Relaxed structures: In5As4Sb

Films of In5As4Sb with (11-20) faces were cut to different thicknesses. Each has the bulk's composition, and bare surfaces. Indices refer to the conventional cell of the ordered crystal (R3m). On the cubic axes of the simpler crystal in which As and Sb aren't told apart, (11-20) is of the type {110}. The in-plane lattice was held at the bulk's, and all atoms relaxed.

The (11-20) surface of In5As4Sb (R3m), 4.4 Å film, relaxed in PBEsol (VASP):
20
Lattice="18.0313 0 0 -1.0578 7.4903 0 0 0 15.1837" pbc="T T F"
Sb 9.926 5.421 5.994
As 14.197 1.005 6.256
As 6.692 2.33 6.271
As 17.347 3.944 6.272
As 2.477 6.876 6.269
In 7.517 4.634 7.236
In 11.897 0.264 7.283
In 4.381 1.645 7.303
In 15.041 3.258 7.315
In 0.166 6.202 7.306
In 8.046 0.889 7.948
In 0.694 2.457 7.878
In 11.368 4.009 7.901
In 3.852 5.391 7.881
In 14.512 7.003 7.869
As 17.876 0.199 8.912
As 3.006 3.131 8.915
As 13.668 4.75 8.927
As 6.164 6.075 8.912
Sb 10.455 1.676 9.19

The (11-20) surface of In5As4Sb (R3m), 6.6 Å film, relaxed in PBEsol (VASP):
30
Lattice="18.0313 0 0 -1.0578 7.4903 0 0 0 17.3674" pbc="T T F"
Sb 10.116 5.155 6.06
As 14.464 0.758 6.284
As 6.803 2.209 6.283
As -0.489 3.74 6.293
As 2.657 6.705 6.289
In 11.955 0.241 6.815
In 4.324 1.681 6.937
In 15.058 3.229 6.944
In 7.467 4.674 6.907
In 0.172 6.194 6.941
As 17.912 0.174 8.684
In 7.6 1.314 8.684
Sb 10.43 1.674 8.684
In 0.335 2.824 8.684
As 2.988 3.157 8.684
In 11.022 4.436 8.684
As 13.693 4.701 8.684
In 3.483 5.802 8.684
As 6.144 6.139 8.684
In 14.196 7.345 8.684
In 4.324 1.681 10.43
In 15.058 3.229 10.424
In 0.172 6.194 10.427
In 7.467 4.674 10.46
In 11.955 0.241 10.553
As 14.464 0.758 11.084
As 6.803 2.209 11.084
As -0.489 3.74 11.075
As 2.657 6.705 11.078
Sb 10.116 5.155 11.307

The (11-20) surface of In5As4Sb (R3m), 8.7 Å film, relaxed in PBEsol (VASP):
40
Lattice="18.0313 0 0 -1.0578 7.4903 0 0 0 19.5512" pbc="T T F"
Sb 10.075 5.191 5.903
As 14.458 0.774 6.266
As 6.805 2.203 6.29
As -0.475 3.756 6.291
As 2.617 6.73 6.286
In 11.989 0.169 6.912
In 7.538 4.621 7.027
In 4.38 1.633 7.104
In 15.129 3.181 7.093
In 0.194 6.16 7.112
In 11.135 4.301 8.376
In 3.569 5.705 8.535
In 7.722 1.199 8.56
In 0.435 2.735 8.559
In 14.245 7.253 8.562
As 17.928 0.134 8.797
Sb 10.515 1.6 8.788
As 3.053 3.102 8.802
As 13.742 4.642 8.758
As 6.194 6.068 8.756
As 2.524 6.848 10.749
As 14.271 0.897 10.793
As 6.723 2.323 10.795
As 17.399 3.879 10.754
Sb 9.986 5.345 10.764
In 4.098 1.96 11.017
In 14.774 3.508 10.99
In 7.193 4.944 10.991
In -0.094 6.48 10.992
In 11.664 0.556 11.175
In 0.723 2.414 12.439
In 3.851 5.378 12.447
In 8.066 0.876 12.524
In 14.6 6.926 12.459
In 11.46 3.914 12.639
As 0.054 0.011 13.26
As 3.146 2.985 13.265
As 13.929 4.519 13.285
As 6.276 5.948 13.261
Sb 10.604 1.446 13.648
